Relaxed structures: In7P2As2Sb3

In In7P2As2Sb3, one As atom in 6 (site 2 of 2) was replaced by C, Ge or Bi. All runs used one cell of 42 atoms, in which the atoms and the lattice relaxed.

In7P2As2Sb3 (Cm), relaxed in r2SCAN:
{"group": "Cm", "cell": {"a": 7.646, "b": 4.411, "c": 25.458, "beta": 95.74}, "sites": [["As", "2a", 0.1442, 0, 0.4329], ["As", "2a", 0.4317, 0, 0.2953], ["In", "2a", 0.0323, 0.5, 0.5966], ["In", "2a", 0.1096, 0, 0.3284], ["In", "2a", 0.1791, 0.5, 0.0369], ["In", "2a", 0.2505, 0, 0.7514], ["In", "2a", 0.322, 0.5, 0.466], ["In", "2a", 0.3971, 0, 0.1913], ["In", "2a", 0.4605, 0.5, 0.8813], ["P", "2a", 0.2841, 0, 0.8524], ["P", "2a", 0.3558, 0.5, 0.5674], ["Sb", "2a", 0.0694, 0.5, 0.7086], ["Sb", "2a", 0.2158, 0.5, 0.1479], ["Sb", "2a", 0.4979, 0.5, 0.9937]]}

In7P2As2Sb3 (Cm), relaxed in PBEsol:
{"group": "Cm", "cell": {"a": 7.604, "b": 4.388, "c": 25.321, "beta": 95.74}, "sites": [["As", "2a", 0.1443, 0, 0.4332], ["As", "2a", 0.4319, 0, 0.2955], ["In", "2a", 0.0321, 0.5, 0.5962], ["In", "2a", 0.1097, 0, 0.3287], ["In", "2a", 0.179, 0.5, 0.0367], ["In", "2a", 0.2505, 0, 0.7515], ["In", "2a", 0.3221, 0.5, 0.4663], ["In", "2a", 0.3972, 0, 0.1916], ["In", "2a", 0.4603, 0.5, 0.8807], ["P", "2a", 0.2841, 0, 0.8526], ["P", "2a", 0.3559, 0.5, 0.5677], ["Sb", "2a", 0.0693, 0.5, 0.7083], ["Sb", "2a", 0.2157, 0.5, 0.1477], ["Sb", "2a", 0.4977, 0.5, 0.9932]]}

C substituting for As (site 2 of 2) in In7P2As2Sb3 (Cm), 1 in 6, relaxed in r2SCAN:
42
Lattice="6.5311 -3.7707 0.0006 -6.5286 -3.7664 -0.0003 2.1753 -1.2559 -25.2555" pbc="T T T"
Sb -4.35 -5.022 -25.107
Sb -0.001 -5.023 -25.121
Sb 4.354 -5.029 -25.106
In -4.348 -5.02 -22.275
In -0.005 -5.021 -22.284
In 4.353 -5.031 -22.274
P 0.002 -7.535 -21.518
P -2.175 -3.768 -21.489
P 2.176 -3.769 -21.518
In 0.001 -7.535 -18.967
In 2.175 -3.769 -18.967
In -2.176 -3.768 -18.926
Sb 2.166 -6.274 -17.785
Sb 0.013 -2.503 -17.786
Sb 4.353 -2.529 -17.785
In 2.166 -6.275 -14.908
In 0.01 -2.505 -14.909
In 4.353 -2.526 -14.909
P 4.354 -5.055 -14.18
P -4.327 -5.008 -14.18
P -0.025 -5.009 -14.18
In 4.354 -5.374 -11.569
In -4.051 -4.848 -11.569
In -0.302 -4.85 -11.569
As 0.003 -7.537 -11.004
As 2.178 -3.77 -11.004
C -2.175 -3.768 -10.907
In -2.177 -3.767 -8.687
In 2.176 -3.769 -8.394
In 6.53 -3.769 -8.394
As 2.217 -6.304 -7.57
As -2.175 -6.235 -7.572
As -0.039 -2.534 -7.572
In 2.206 -6.298 -4.972
In -2.175 -6.247 -4.975
In -0.028 -2.528 -4.975
Sb 0.022 -5.036 -3.797
Sb 4.356 -5.002 -3.796
Sb 2.156 -1.27 -3.797
In 0.003 -5.026 -1.002
In 4.356 -5.019 -1.001
In 2.172 -1.261 -1.002

C substituting for As (site 2 of 2) in In7P2As2Sb3 (Cm), 1 in 6, relaxed in PBEsol:
42
Lattice="6.4924 -3.7484 0.0011 -6.49 -3.7442 -0.0006 2.1609 -1.2476 -25.1945" pbc="T T T"
Sb -4.325 -4.992 -25.027
Sb -0.002 -4.993 -25.044
Sb 4.328 -4.998 -25.026
In -4.324 -4.988 -22.196
In -0.008 -4.989 -22.207
In 4.325 -5.001 -22.195
P -0.001 -7.489 -21.46
P 2.16 -3.746 -21.46
P -2.164 -3.745 -21.425
In -0.001 -7.488 -18.92
In -2.164 -3.745 -18.873
In 2.16 -3.746 -18.92
Sb 2.149 -6.235 -17.73
Sb 0.014 -2.485 -17.73
Sb 4.324 -2.516 -17.73
In 2.153 -6.237 -14.868
In 0.009 -2.49 -14.869
In 4.326 -2.51 -14.868
P -4.304 -4.979 -14.141
P -0.024 -4.98 -14.141
P 4.327 -5.023 -14.14
In -4.024 -4.818 -11.55
In -0.304 -4.818 -11.55
In 4.327 -5.346 -11.549
As 2.164 -3.747 -10.994
As 6.492 -3.747 -10.993
C -2.164 -3.745 -10.887
In -2.165 -3.744 -8.682
In 2.163 -3.747 -8.39
In 6.491 -3.747 -8.39
As 2.207 -6.268 -7.562
As -2.163 -6.194 -7.565
As -0.043 -2.521 -7.565
In 2.198 -6.263 -4.971
In -2.161 -6.207 -4.975
In -0.031 -2.516 -4.975
Sb 0.026 -5.009 -3.793
Sb 4.331 -4.968 -3.792
Sb 2.141 -1.265 -3.793
In 0.005 -4.997 -1.007
In 4.331 -4.989 -1.007
In 2.159 -1.255 -1.007

Ge substituting for As (site 2 of 2) in In7P2As2Sb3 (Cm), 1 in 6, relaxed in r2SCAN:
42
Lattice="6.5974 -3.809 0.0007 -6.595 -3.8048 -0.0004 2.197 -1.2684 -25.474" pbc="T T T"
Sb 0.001 -5.075 -25.304
Sb 4.398 -5.076 -25.312
Sb 2.197 -1.269 -25.312
In 0.001 -5.075 -22.461
In 4.397 -5.074 -22.466
In 2.195 -1.269 -22.466
P -2.2 -3.805 -21.73
P 2.199 -3.806 -21.719
P 6.596 -3.809 -21.719
In -2.202 -3.804 -19.176
In 2.197 -3.805 -19.162
In 6.594 -3.808 -19.162
Sb -2.198 -6.338 -18.029
Sb 2.203 -6.347 -18.029
Sb -0.005 -2.54 -18.029
In -2.198 -6.334 -15.159
In 2.207 -6.349 -15.159
In -0.009 -2.542 -15.159
P 0.013 -5.083 -14.439
P 4.398 -5.062 -14.44
P 2.185 -1.276 -14.44
In -4.362 -5.052 -11.841
In -0.036 -5.054 -11.84
In 4.397 -5.118 -11.841
Ge -2.197 -3.806 -11.017
As 2.2 -3.807 -11.038
As 6.597 -3.809 -11.038
In -2.198 -3.806 -8.418
In 2.199 -3.807 -8.388
In 6.596 -3.809 -8.387
As 2.199 -6.344 -7.513
As 0.002 -2.537 -7.513
As 4.398 -2.541 -7.513
In 2.189 -6.339 -4.901
In 4.399 -2.553 -4.901
In 0.013 -2.532 -4.901
Sb -4.386 -5.07 -3.758
Sb -0.006 -5.072 -3.757
Sb 4.4 -5.088 -3.757
In -4.393 -5.073 -0.953
In -0.001 -5.075 -0.952
In 4.399 -5.08 -0.952

Ge substituting for As (site 2 of 2) in In7P2As2Sb3 (Cm), 1 in 6, relaxed in PBEsol:
42
Lattice="6.5602 -3.7875 0.0005 -6.5583 -3.7843 -0.0003 2.1852 -1.2616 -25.3624" pbc="T T T"
Sb 0.002 -5.048 -25.186
Sb 4.374 -5.048 -25.195
Sb 2.186 -1.263 -25.195
In 0.002 -5.048 -22.358
In 4.372 -5.046 -22.365
In 2.183 -1.263 -22.365
P -2.187 -3.784 -21.638
P 2.187 -3.785 -21.625
P 6.559 -3.788 -21.624
In -2.189 -3.783 -19.098
In 2.185 -3.784 -19.081
In 6.557 -3.787 -19.08
Sb -2.186 -6.302 -17.945
Sb 2.19 -6.312 -17.945
Sb -0.006 -2.527 -17.945
In -2.187 -6.298 -15.092
In 2.194 -6.314 -15.092
In -0.01 -2.528 -15.092
P 0.013 -5.055 -14.377
P 4.372 -5.033 -14.377
P 2.172 -1.269 -14.378
In 4.372 -5.086 -11.793
In -4.34 -5.026 -11.794
In -0.033 -5.028 -11.793
Ge -2.186 -3.785 -10.973
As 2.187 -3.786 -10.994
As 6.559 -3.788 -10.994
In -2.186 -3.785 -8.381
In 2.186 -3.785 -8.354
In 6.559 -3.787 -8.353
As 2.187 -6.31 -7.484
As 0 -2.523 -7.483
As 4.373 -2.525 -7.483
In 2.176 -6.303 -4.881
In 0.016 -2.517 -4.88
In 4.375 -2.541 -4.879
Sb 4.376 -5.063 -3.736
Sb -4.359 -5.042 -3.737
Sb -0.007 -5.043 -3.737
In 4.374 -5.053 -0.947
In -4.368 -5.045 -0.948
In -0.001 -5.047 -0.947

Bi substituting for As (site 2 of 2) in In7P2As2Sb3 (Cm), 1 in 6, relaxed in r2SCAN:
42
Lattice="6.6539 -3.8416 0.0008 -6.6507 -3.8362 -0.0004 2.2156 -1.2792 -25.4329" pbc="T T T"
Sb 0 -5.118 -25.258
Sb 4.434 -5.117 -25.27
Sb 2.214 -1.28 -25.271
In 0.003 -5.119 -22.416
In 4.435 -5.116 -22.424
In 2.213 -1.281 -22.424
P -2.218 -3.837 -21.709
P 2.218 -3.838 -21.688
P 6.652 -3.842 -21.687
In -2.219 -3.836 -19.153
In 2.218 -3.838 -19.124
In 6.652 -3.842 -19.124
Sb -2.215 -6.386 -18.067
Sb 2.227 -6.403 -18.067
Sb -0.009 -2.565 -18.067
In -2.216 -6.388 -15.231
In 2.226 -6.403 -15.231
In -0.007 -2.563 -15.231
P 0.023 -5.131 -14.493
P 4.436 -5.095 -14.493
P 2.196 -1.293 -14.493
In 0.143 -5.2 -11.928
In 4.436 -4.957 -11.928
In 2.076 -1.361 -11.929
Bi -2.215 -3.838 -11.014
As 2.219 -3.84 -10.994
As 6.654 -3.842 -10.993
In 2.218 -3.839 -8.323
In 6.652 -3.841 -8.323
In -2.217 -3.837 -8.164
As 2.197 -6.386 -7.443
As 4.435 -2.586 -7.442
As 0.022 -2.546 -7.442
In 2.194 -6.384 -4.807
In 4.435 -2.588 -4.805
In 0.024 -2.545 -4.806
Sb -4.414 -5.106 -3.725
Sb -0.015 -5.109 -3.724
Sb 4.437 -5.142 -3.724
In -4.431 -5.112 -0.909
In -0.003 -5.115 -0.908
In 4.434 -5.124 -0.908

Bi substituting for As (site 2 of 2) in In7P2As2Sb3 (Cm), 1 in 6, relaxed in PBEsol:
42
Lattice="6.6171 -3.8204 0.0001 -6.6155 -3.8177 0 2.2054 -1.2733 -25.306" pbc="T T T"
Sb 0.003 -5.093 -25.115
Sb 4.412 -5.091 -25.129
Sb 2.204 -1.275 -25.129
In 0.004 -5.094 -22.281
In 4.412 -5.089 -22.291
In 2.202 -1.275 -22.291
P -2.205 -3.818 -21.612
P 2.208 -3.819 -21.588
P 6.617 -3.822 -21.588
In -2.206 -3.818 -19.068
In 2.207 -3.818 -19.035
In 6.617 -3.822 -19.035
Sb -2.203 -6.352 -17.97
Sb 2.216 -6.371 -17.97
Sb -0.009 -2.553 -17.97
In -2.205 -6.354 -15.144
In 2.214 -6.37 -15.144
In -0.009 -2.55 -15.144
P 0.022 -5.104 -14.43
P 4.411 -5.068 -14.431
P 2.184 -1.285 -14.431
In 0.144 -5.175 -11.88
In 4.411 -4.927 -11.88
In 2.062 -1.356 -11.88
Bi -2.204 -3.819 -10.969
As 2.207 -3.819 -10.944
As 6.617 -3.821 -10.944
In 2.205 -3.818 -8.287
In 6.616 -3.82 -8.287
In -2.206 -3.818 -8.132
As 2.184 -6.353 -7.414
As 4.411 -2.572 -7.412
As 0.022 -2.533 -7.412
In 2.181 -6.351 -4.791
In 4.412 -2.577 -4.788
In 0.027 -2.531 -4.788
Sb -4.388 -5.08 -3.699
Sb -0.017 -5.082 -3.699
Sb 4.413 -5.117 -3.699
In -4.406 -5.087 -0.9
In -0.002 -5.09 -0.9
In 4.41 -5.099 -0.9

Bi substituting for As (site 2 of 2) in In7P2As2Sb3 (Cm), 1 in 6, relaxed in HSE06:
42
Lattice="6.6582 -3.8441 0.0041 -6.645 -3.8212 -0.0021 2.2076 -1.2746 -25.3856" pbc="T T T"
Sb -0.002 -5.104 -25.217
Sb 4.431 -5.11 -25.226
Sb 2.206 -1.275 -25.228
In 0 -5.105 -22.382
In 4.432 -5.108 -22.387
In 2.206 -1.276 -22.389
P -2.221 -3.823 -21.668
P 2.215 -3.831 -21.649
P 6.649 -3.84 -21.647
In -2.223 -3.822 -19.114
In 2.213 -3.829 -19.087
In 6.646 -3.838 -19.085
Sb -2.213 -6.37 -18.04
Sb 2.229 -6.392 -18.038
Sb -0.011 -2.556 -18.04
In -2.213 -6.373 -15.212
In 2.227 -6.391 -15.21
In -0.009 -2.555 -15.212
P 0.024 -5.119 -14.47
P 4.438 -5.091 -14.468
P 2.193 -1.29 -14.47
In 0.142 -5.187 -11.907
In 4.436 -4.955 -11.905
In 2.075 -1.357 -11.907
Bi -2.213 -3.828 -10.997
As 2.221 -3.834 -10.974
As 6.654 -3.843 -10.972
In 2.221 -3.834 -8.301
In 6.655 -3.843 -8.299
In -2.214 -3.827 -8.151
As 2.208 -6.38 -7.42
As 4.439 -2.587 -7.419
As 0.025 -2.544 -7.421
In 2.202 -6.376 -4.78
In 4.434 -2.583 -4.779
In 0.02 -2.54 -4.781
Sb -4.405 -5.097 -3.715
Sb 0 -5.105 -3.712
Sb 4.448 -5.139 -3.711
In -4.432 -5.094 -0.903
In -0.003 -5.103 -0.9
In 4.433 -5.117 -0.899

Bi substituting for As (site 2 of 2) in In7P2As2Sb3 (Cm), 1 in 6, relaxed in HSEsol:
42
Lattice="6.5921 -3.806 0.0049 -6.5767 -3.7792 -0.0024 2.1834 -1.2606 -25.1336" pbc="T T T"
Sb 4.385 -5.056 -24.974
Sb -0.003 -5.049 -24.964
Sb 2.182 -1.261 -24.976
In 0 -5.051 -22.16
In 4.386 -5.054 -22.166
In 2.181 -1.263 -22.168
P -2.199 -3.781 -21.46
P 2.192 -3.79 -21.437
P 6.581 -3.801 -21.435
In -2.204 -3.779 -18.928
In 2.188 -3.788 -18.898
In 6.577 -3.798 -18.895
Sb -2.19 -6.301 -17.857
Sb 2.207 -6.325 -17.855
Sb -0.012 -2.529 -17.857
In -2.191 -6.303 -15.056
In 2.206 -6.324 -15.054
In -0.011 -2.528 -15.056
P 0.024 -5.065 -14.326
P 4.393 -5.039 -14.324
P 2.171 -1.276 -14.326
In 0.141 -5.132 -11.785
In 4.392 -4.903 -11.783
In 2.053 -1.343 -11.786
Bi -2.19 -3.787 -10.884
As 2.199 -3.794 -10.862
As 6.588 -3.805 -10.86
In 2.199 -3.795 -8.219
In 6.588 -3.804 -8.216
In -2.191 -3.786 -8.065
As 0.027 -2.516 -7.351
As 2.187 -6.313 -7.349
As 4.395 -2.562 -7.348
In 2.18 -6.309 -4.736
In 4.39 -2.561 -4.735
In 0.023 -2.513 -4.738
Sb 0 -5.051 -3.675
Sb 4.406 -5.089 -3.674
Sb -4.356 -5.041 -3.678
In 4.389 -5.065 -0.892
In -4.386 -5.039 -0.897
In -0.003 -5.049 -0.894
